Relaxed structures: W4SeTe7

One point defect at a time was put into W4SeTe7: Se-on-Te antisite (site 4 of 7); Te vacancy (site 6 of 7); H interstitial. The perfect cell has 24 atoms. Its lattice was held, and the atoms relaxed.

W4SeTe7 (Pm), relaxed in rev-vdW-DF2 (VASP):
{"group": "Pm", "cell": {"a": 6.07, "b": 3.506, "c": 14.038, "beta": 90.04}, "sites": [["Se", "1a", 0.3324, 0, 0.6305], ["Te", "1a", 0.332, 0, 0.8793], ["Te", "1a", 0.6661, 0, 0.3818], ["Te", "1a", 0.6673, 0, 0.1208], ["Te", "1b", 0.1663, 0.5, 0.1205], ["Te", "1b", 0.1684, 0.5, 0.3823], ["Te", "1b", 0.8335, 0.5, 0.6164], ["Te", "1b", 0.8343, 0.5, 0.8745], ["W", "1a", 0.3331, 0, 0.251], ["W", "1a", 0.659, 0, 0.7457], ["W", "1b", 0.1736, 0.5, 0.7457], ["W", "1b", 0.8342, 0.5, 0.2516]]}

A neutral Se-on-Te antisite (site 4 of 7) in W4SeTe7 (Pm), 24-atom cell, relaxed in rev-vdW-DF2 (VASP):
24
Lattice="-6.0704 -3.5058 -0.002 6.0704 -3.5058 0.002 0.0047 -3.5058 14.0384" pbc="T T T"
Te -4.034 -3.507 1.698
Te 2.036 -3.505 1.7
Te -0.986 -5.259 1.763
Te -0.99 -1.753 1.77
W 1.075 -5.259 3.571
W -2.049 -3.511 3.576
W 4.021 -3.501 3.578
W 1.075 -1.753 3.575
Se 2.037 -7.01 5.193
Se 2.037 -3.507 5.193
Te -0.979 -5.259 5.397
Te 5.079 -5.259 5.389
Te -2.046 -7.01 8.658
Te -5.06 -5.259 8.652
Te -2.046 -3.507 8.658
Se 1 -5.259 8.861
W -1.022 -8.764 10.481
W -4.085 -7.05 10.487
W 1.985 -6.973 10.489
W -0.981 -5.259 10.48
Te 1.003 -8.764 12.308
Te -2.038 -7.006 12.304
Te 4.032 -7.017 12.306
Te 0.994 -5.259 12.374

A neutral Te vacancy (site 6 of 7) in W4SeTe7 (Pm), 24-atom cell, relaxed in rev-vdW-DF2 (VASP):
23
Lattice="-6.0704 -3.5058 -0.002 6.0704 -3.5058 0.002 0.0047 -3.5058 14.0384" pbc="T T T"
Te 2.022 -3.506 1.704
Te -1.007 -5.26 1.768
Te -1.007 -1.752 1.768
W -2.272 -3.506 3.549
W 1.15 -5.405 3.562
W 4.001 -3.506 3.565
W 1.15 -1.607 3.562
Se 1.971 -3.506 5.123
Se 2.007 -7.012 5.334
Te 5.08 -5.305 5.315
Te -0.991 -5.213 5.313
Te -2.017 -7.012 8.679
Te -5.046 -5.258 8.677
Te 1.025 -5.259 8.679
Te -2.019 -3.506 8.69
W -1 -8.761 10.516
W -4.04 -7.012 10.513
W 2.026 -7.012 10.524
W -1 -5.262 10.516
Te 1.021 -8.77 12.355
Te -2.019 -7.012 12.352
Te 4.057 -7.012 12.35
Te 1.021 -5.253 12.355

A neutral H interstitial in W4SeTe7 (Pm), 24-atom cell, relaxed in rev-vdW-DF2 (VASP):
25
Lattice="-6.0704 -3.5058 -0.002 6.0704 -3.5058 0.002 0.0047 -3.5058 14.0384" pbc="T T T"
Te -4.098 -3.436 1.692
Te 1.971 -3.436 1.699
Te -1.047 -5.189 1.77
Te -1.047 -1.683 1.77
W 1.021 -5.19 3.576
W -2.121 -3.436 3.573
W 3.95 -3.436 3.578
W 1.021 -1.682 3.576
Se 1.976 -6.941 5.199
Se 1.975 -3.436 5.201
Te -1.051 -5.189 5.386
Te 5.019 -5.188 5.388
Te -5.065 -5.157 8.609
Te 1.005 -5.22 8.611
Te -2.098 -3.436 8.611
Te -2.06 -6.941 8.727
W -1.005 -8.766 10.5
W -4.16 -6.941 10.507
W 1.992 -6.941 10.512
W -1.005 -5.117 10.5
H -0.034 -3.436 10.502
Te -2.053 -6.941 12.281
Te 0.993 -8.664 12.398
Te 3.981 -6.941 12.402
Te 0.993 -5.219 12.398
